Relaxed structures: In2Te

Hydrostatic pressure was applied to In2Te. The atoms and the lattice relaxed at each pressure.

In2Te (Cmcm), relaxed in r2SCAN (our DFT code):
{"group": "Cmcm", "cell": {"a": 4.394, "b": 13.148, "c": 6.39}, "sites": [["In", "4c", 0, 0.0112, 0.75], ["In", "4c", 0, 0.3396, 0.75], ["Te", "4c", 0, 0.3269, 0.25]]}

In2Te (Cmcm), relaxed in PBEsol (our DFT code):
{"group": "Cmcm", "cell": {"a": 4.347, "b": 12.947, "c": 6.276}, "sites": [["In", "4c", 0, 0.0112, 0.75], ["In", "4c", 0, 0.3421, 0.75], ["Te", "4c", 0, 0.3259, 0.25]]}

In2Te (Cmcm), relaxed in HSE06 (our DFT code):
{"group": "Cmcm", "cell": {"a": 4.404, "b": 13.221, "c": 6.398}, "sites": [["In", "4c", 0, 0.0146, 0.75], ["In", "4c", 0, 0.3398, 0.75], ["Te", "4c", 0, 0.3273, 0.25]]}

In2Te (Cmcm), relaxed in rev-vdW-DF2 (CP2K):
{"group": "Cmcm", "cell": {"a": 4.494, "b": 13.246, "c": 6.467}, "sites": [["In", "4c", 0, 0.0102, 0.75], ["In", "4c", 0, 0.3383, 0.75], ["Te", "4c", 0, 0.3306, 0.25]]}

In2Te (Cmcm), at 1 GPa, relaxed in r2SCAN (our DFT code):
{"group": "Cmcm", "cell": {"a": 4.352, "b": 13.04, "c": 6.307}, "sites": [["In", "4c", 0, 0.0105, 0.75], ["In", "4c", 0, 0.3411, 0.75], ["Te", "4c", 0, 0.3257, 0.25]]}

In2Te (Cmcm), at 1 GPa, relaxed in PBEsol (our DFT code):
{"group": "Cmcm", "cell": {"a": 4.3, "b": 12.876, "c": 6.197}, "sites": [["In", "4c", 0, 0.0119, 0.75], ["In", "4c", 0, 0.3444, 0.75], ["Te", "4c", 0, 0.3238, 0.25]]}

In2Te (Cmcm), at 1 GPa, relaxed in HSE06 (our DFT code):
{"group": "Cmcm", "cell": {"a": 4.362, "b": 13.09, "c": 6.305}, "sites": [["In", "4c", 0, 0.0141, 0.75], ["In", "4c", 0, 0.3416, 0.75], ["Te", "4c", 0, 0.3256, 0.25]]}

In2Te (Cmcm), at 1 GPa, relaxed in rev-vdW-DF2 (CP2K):
{"group": "Cmcm", "cell": {"a": 4.44, "b": 13.113, "c": 6.377}, "sites": [["In", "4c", 0, 0.0094, 0.75], ["In", "4c", 0, 0.3397, 0.75], ["Te", "4c", 0, 0.329, 0.25]]}

In2Te (Cmcm), at 2 GPa, relaxed in r2SCAN (our DFT code):
{"group": "Cmcm", "cell": {"a": 4.311, "b": 12.96, "c": 6.238}, "sites": [["In", "4c", 0, 0.0104, 0.75], ["In", "4c", 0, 0.3426, 0.75], ["Te", "4c", 0, 0.3245, 0.25]]}

In2Te (Cmcm), at 2 GPa, relaxed in PBEsol (our DFT code):
{"group": "Cmcm", "cell": {"a": 4.261, "b": 12.814, "c": 6.13}, "sites": [["In", "4c", 0, 0.0133, 0.75], ["In", "4c", 0, 0.347, 0.75], ["Te", "4c", 0, 0.3215, 0.25]]}

In2Te (Cmcm), at 2 GPa, relaxed in HSE06 (our DFT code):
{"group": "Cmcm", "cell": {"a": 4.312, "b": 13.004, "c": 6.224}, "sites": [["In", "4c", 0, 0.0137, 0.75], ["In", "4c", 0, 0.3434, 0.75], ["Te", "4c", 0, 0.3237, 0.25]]}

In2Te (Cmcm), at 2 GPa, relaxed in rev-vdW-DF2 (CP2K):
{"group": "Cmcm", "cell": {"a": 4.388, "b": 13.021, "c": 6.299}, "sites": [["In", "4c", 0, 0.0108, 0.75], ["In", "4c", 0, 0.3431, 0.75], ["Te", "4c", 0, 0.326, 0.25]]}

In2Te (Cmcm), at 4 GPa, relaxed in r2SCAN (our DFT code):
{"group": "Cmcm", "cell": {"a": 4.239, "b": 12.842, "c": 6.126}, "sites": [["In", "4c", 0, 0.0111, 0.75], ["In", "4c", 0, 0.3453, 0.75], ["Te", "4c", 0, 0.3222, 0.25]]}

In2Te (Cmcm), at 4 GPa, relaxed in PBEsol (our DFT code):
{"group": "Cmcm", "cell": {"a": 4.205, "b": 12.683, "c": 6.015}, "sites": [["In", "4c", 0, 0.0173, 0.75], ["In", "4c", 0, 0.3528, 0.75], ["Te", "4c", 0, 0.3168, 0.25]]}

In2Te (Cmcm), at 4 GPa, relaxed in HSE06 (our DFT code):
{"group": "Cmcm", "cell": {"a": 4.23, "b": 12.884, "c": 6.09}, "sites": [["In", "4c", 0, 0.0163, 0.75], ["In", "4c", 0, 0.3491, 0.75], ["Te", "4c", 0, 0.3186, 0.25]]}

In2Te (Cmcm), at 4 GPa, relaxed in rev-vdW-DF2 (CP2K):
{"group": "Cmcm", "cell": {"a": 4.31, "b": 12.881, "c": 6.173}, "sites": [["In", "4c", 0, 0.0127, 0.75], ["In", "4c", 0, 0.3473, 0.75], ["Te", "4c", 0, 0.3222, 0.25]]}
